Relaxed structures: B4SbP3

Biaxial strain was applied to B4SbP3 in the (110) plane. Positive strain is tensile. Indices refer to the conventional cell of the ordered crystal (P-43m). The atoms and the rest of the lattice relaxed, so that the only stress is the imposed one.

B4SbP3 (P-43m), +1% biaxial strain in the (110) plane, relaxed in PBE (VASP):
{"group": "Cmm2", "cell": {"a": 6.672, "b": 6.757, "c": 4.778}, "sites": [["B", "4d", 0.2341, 0, 0.9834], ["B", "4e", 0, 0.2337, 0.5156], ["P", "2a", 0, 0, 0.2497], ["P", "4c", 0.25, 0.25, 0.7503], ["Sb", "2b", 0, 0.5, 0.2517]]}

B4SbP3 (P-43m), +2% biaxial strain in the (110) plane, relaxed in PBE (VASP):
{"group": "Cmm2", "cell": {"a": 6.657, "b": 6.824, "c": 4.826}, "sites": [["B", "4d", 0.2346, 0, 0.9832], ["B", "4e", 0, 0.2339, 0.5151], ["P", "2a", 0, 0, 0.2493], ["P", "4c", 0.25, 0.25, 0.7505], ["Sb", "2b", 0, 0.5, 0.2532]]}

B4SbP3 (P-43m), +3% biaxial strain in the (110) plane, relaxed in PBE (VASP):
{"group": "Cmm2", "cell": {"a": 6.643, "b": 6.891, "c": 4.873}, "sites": [["B", "4d", 0.2349, 0, 0.9831], ["B", "4e", 0, 0.2342, 0.5146], ["P", "2a", 0, 0, 0.2489], ["P", "4c", 0.25, 0.25, 0.7507], ["Sb", "2b", 0, 0.5, 0.2544]]}

B4SbP3 (P-43m), +3% biaxial strain in the (110) plane, other dimensions held, relaxed in PBE (VASP):
{"group": "Cmm2", "cell": {"a": 6.69, "b": 6.891, "c": 4.873}, "sites": [["B", "4d", 0.2349, 0, 0.9835], ["B", "4e", 0, 0.2344, 0.5147], ["P", "2a", 0, 0, 0.2491], ["P", "4c", 0.25, 0.25, 0.7505], ["Sb", "2b", 0, 0.5, 0.2535]]}
